Ti2CuAl5 (Cmmm)

This crystal was modelled from Ti2PtAl5 (Cmmm; itself made from TiAl3 by substitution) by replacing Pt by Cu.

Our DFT code relaxed the cell in r2SCAN, with our DFT code's soft PAW datasets, plane waves to 500 eV, Gaussian smearing of 0.1 eV. A copy was also relaxed with PBEsol (our DFT code).

Computing times, on virtual CPUs of a shared AMD EPYC server
Method | k-points | One run
r2SCAN (our DFT code) | 7×7×9 | 43 s on 1 CPU
PBEsol (our DFT code) | 7×7×9 | 28 s on 1 CPU
mBEEF (VASP) | 7×7×9 | not given
MS2 (VASP) | 7×7×9 | not given
HSE06 (our DFT code) | 6×6×7 | 36 s on 4 CPUs
One run is the wall time to compute the 8-atom cell from scratch, at fixed geometry with those k-points, plus any analysis of its bands, orbitals and charges, which differs between methods.

The resistivity is only the part that phonons cause in a perfect, ordered crystal, by the Boltzmann equation with harmonic phonons and no thermal expansion. In tests, half of 74 compounds measured 1.1 to 2 times r2SCAN's value, or 1.2 to 2.1 times PBEsol's, in part from their defects. A quarter measured more, carbides often several times as much, and a few about a third less than was computed. The mean over directions is the inverse of the mean conductivity, and is near a polycrystal's value.

The crystal is orthorhombic (Cmmm). Its primitive cell in JSON:
{"lattice_angstrom": [[3.8367, -3.9634, 0.0], [3.8367, 3.9634, 0.0], [0.0, 0.0, 3.9185]], "species": ["Al", "Al", "Al", "Al", "Al", "Ti", "Ti", "Cu"], "fractional": [[0.5, 0.0, 0.5], [0.2321, 0.2321, 0.0], [0.5, 0.5, 0.5], [0.0, 0.5, 0.5], [0.7679, 0.7679, 0.0], [0.7372, 0.2628, 0.0], [0.2628, 0.7372, 0.0], [0.0, 0.0, 0.5]]}

At 0 K, r2SCAN finds no imaginary vibration in a supercell of 96 atoms.

Property | r2SCAN | PBEsol
Formation energy (eV/atom) | −0.462 | −0.435
Volume per atom (Å³) | 14.90 | 14.76
Resistivity from phonons at 300 K (mean over directions), in μΩ cm | 9.5 | 9.7
Bulk modulus (GPa) | n/a | 120

It has no band gap in r2SCAN, and the states at the Fermi level are mainly Ti d. It has none in HSE06 either. The force field EAM disagrees on the bulk modulus, giving 66 GPa.

A sample of this composition has been made, with a cell that fits Pm-3m (Watanabe et al., 2018).